Crystal record: RuCoSi (F-43m)

RuCoSi was built from VCoSi (F-43m; itself made from CoSi2 by substitution) by replacing V by Ru.

VASP relaxed the cell in PBEsol, with PBE PAW potentials (Si, Co, Ru_pv), a 500 eV cutoff, Gaussian smearing of 0.1 eV. That geometry also served for r2SCAN (GPAW) and the hybrid HSE06 (VASP). A copy was also relaxed with the machine-learned potential PET-OMat-S.

Computing times, on virtual CPUs of a shared Intel Xeon server
Method | k-points | One run
PBEsol (VASP) | 13×13×13 | not given
r2SCAN (GPAW) | 13×13×13 | 2.6 min on 4 CPUs
HSE06 (VASP) | 7×7×7 | not given
PET-OMat-S | n/a | under 1 s on 1 CPU
One run is the wall time to compute the 3-atom cell from scratch, at fixed geometry with those k-points, plus any analysis of its bands, orbitals and charges, which differs between methods.

The Fermi velocity is from interpolated bands, which at times puts it 10 to 20% too low. The density of states is a broadened average over interpolated bands, and can be 20% or more from the value at the Fermi level itself. Bulk RuCoSi was computed with parallel spins. At its relaxed geometry under PBEsol, one antiparallel start ends about 40 meV per magnetic atom higher, and no other order was tried.

The crystal is cubic (F-43m). Its primitive cell in fractional coordinates:
a, b, c = 3.844, 3.844, 3.844 Å; α, β, γ = 60°, 60°, 60°
Si 0.25 0.25 0.25
Ru 0.75 0.75 0.75
Co 0 0 0

At 0 K, PBEsol finds no imaginary vibration at the zone centre.

Property | Method and value
Formation energy (eV/atom) | PBEsol gives −0.060, PET-OMat-S gives −0.015
Spin moment per atom (μB) | PBEsol gives 0.47, r2SCAN gives 0.77, HSE06 gives 0.99
Volume per atom (Å³) | PBEsol gives 13.38, PET-OMat-S gives 13.84
Bulk modulus (GPa) | PBEsol gives 221, PET-OMat-S gives 166
Density of states at E_F (states/eV per atom) | PBEsol gives 0.93, r2SCAN gives 0.67
Shear modulus (GPa) | PBEsol gives 43, PET-OMat-S gives 31
Debye temperature from elasticity (K) | PBEsol gives 333, PET-OMat-S gives 284
Highest phonon at Γ (cm⁻¹) | PBEsol gives 312, PET-OMat-S gives 290
Mean Fermi velocity (10⁵ m/s) | PBEsol gives 2.3, r2SCAN gives 4.7

It has no band gap in PBEsol, and the states at the Fermi level are mainly Ru d and Co d.